Magnetic moments of Y3NiB5C2 (Cmcm)

The starting structure is that of Y3MnB7 (Cmcm), with Mn replaced by Ni, and the B on one of its sites replaced by C.

Method
VASP relaxed the atoms and the lattice in PBE, with PBE PAW potentials (B, C, Ni_pv, Y_sv), a 520 eV cutoff, Gaussian smearing of 0.1 eV and 7×7×3 k-points along the computed cell's own vectors. The spins are collinear and spin–orbit coupling is left out, so no moment has an orbital part. An atom's moment is the part within a sphere round it, so the atoms' moments needn't add up to the cell's.

Computing times, on virtual CPUs of a shared Intel Xeon server
Method | k-points | Work | Runs | Total CPU time
PBE (VASP) | 7×7×3 | 1 cell of 22 atoms, relaxed | 3 | 1.9 h
A total includes any relaxation, mostly from another method's geometry, and further runs for band edges, spin states, other properties or references, whose cells and meshes can differ.

The PBE formation energy is against the pure elements, each relaxed by the same method, and has no fitted corrections. In a test on known compounds, such values lay typically 0.05 eV per atom from measured enthalpies, and over 0.18 in one case of ten. It doesn't show whether the crystal is stable against other compounds.

Results
Net spin moment of the 22-atom cell: PBE gives 0.00 μB
Formation energy: PBE gives −0.304 eV/atom
Volume: PBE gives 11.05 Å³ per atom

In PBE the state given has no atom with a moment of 0.1 μB or more, and no gap or one of under 0.1 eV. Its spins started with sizes of 1.5 μB on Ni. The crystal was first relaxed from a start with parallel spins, and one other pattern of signs was then tried at that geometry. That ended with much the same moments as the first. An order that wasn't tried may lie lower. The relaxation kept the symmetry of the atoms and their starting spins. Any distortions of under 0.02 Å were then averaged out.

Structure
The crystal is orthorhombic, Cmcm (No. 63), with a = 3.551 Å, b = 15.204 Å, c = 9.004 Å. These and the sites are of the conventional cell, and the computed one has 22 atoms.

Element | Site | Position | Spin moment in PBE (μB)
B | 8f | 0, 0.2750, 0.0355 | 0.00
B | 8f | 0, 0.3775, 0.1468 | 0.00
B | 4c | 0, 0.5382, 1/4 | 0.00
C | 8f | 0, 0.4819, 0.0802 | 0.00
Ni | 4c | 0, 0.0575, 3/4 | 0.00
Y | 8f | 0, 0.1039, 0.0627 | 0.00
Y | 4c | 0, 0.2417, 3/4 | 0.00